Tetragonal Ti4Al3Ag from first principles

This crystal was derived from TiAl (P4/mmm) by replacing 25% of the Al by Ag in an ordered pattern.

How was it computed?
We optimised the atoms and lattice with plane-wave r2SCAN in our DFT code, keeping the symmetry. For comparison we relaxed it with the hybrid HSE06 (our DFT code) and PBEsol (our DFT code).

Computing times, on virtual CPUs of a shared AMD EPYC server
Method | k-points | One run
r2SCAN (our DFT code) | 9×9×9 | 51 s on 1 CPU
PBEsol (our DFT code) | 9×9×9 | 36 s on 1 CPU
HSE06 (our DFT code) | 7×7×7 | 56 s on 6 CPUs
RPA@r2SCAN (VASP) | n/a | not given
One run is the wall time to compute the 8-atom cell from scratch, at fixed geometry with those k-points, plus any analysis of its bands, orbitals and charges, which differs between methods. The RPA's time for a cell covers about twenty starts of its program, on the primitive cell and several k-meshes, which count as one run.

HSE06 tends to make a metal's bands too wide and its moments too large, so a GGA is often nearer to measurement. The density of states is a broadened average over interpolated bands, and can be 20% or more from the value at the Fermi level itself.

Where are the atoms?
The crystal is tetragonal (I4/mmm). Its primitive cell in fractional coordinates:
a, b, c = 5.647, 5.647, 5.702 Å; α, β, γ = 119.68°, 60.32°, 90°
Ag 0 0 0.5
Al 0 0.5 0.5
Al 0.5 0 0.5
Al 0.5 0.5 0.5
Ti 0 0 0
Ti 0 0.5 0
Ti 0.5 0 0
Ti 0.5 0.5 0

What is known of its stability?
At 0 K, r2SCAN finds no imaginary vibration at the zone centre. Its r2SCAN energy of mixing from TiAl and TiAg in the P4/mmm structure is −10 meV/atom. The RPA's numerical error is about 5 meV per atom in a crystal with a clear gap and 15 in one without, or at times three times that, so it doesn't resolve smaller differences. In RPA@r2SCAN (VASP), at the r2SCAN geometry, this crystal's formation energy from the elements is −0.291 eV/atom, and its energy of mixing from TiAl and TiAg in the P4/mmm structure is −13.6 meV/atom.

What does the calculation predict?
Formation energy (eV/atom): r2SCAN gives −0.320, HSE06 gives −0.297, PBEsol gives −0.316
Volume per atom (Å³): r2SCAN gives 16.23, HSE06 gives 16.22, PBEsol gives 15.90
Bulk modulus (GPa): HSE06 gives 122, PBEsol gives 124
Density of states within 0.4 eV of E_F (states/eV per atom): r2SCAN gives 0.89, HSE06 gives 0.68, PBEsol gives 0.96
Shear modulus (GPa): PBEsol gives 59
Debye temperature from elasticity (K): PBEsol gives 457

It has no band gap in r2SCAN, and the states at the Fermi level are mainly Ti d. It has none in HSE06 either. The force field EAM disagrees on the shear modulus, giving 22 GPa.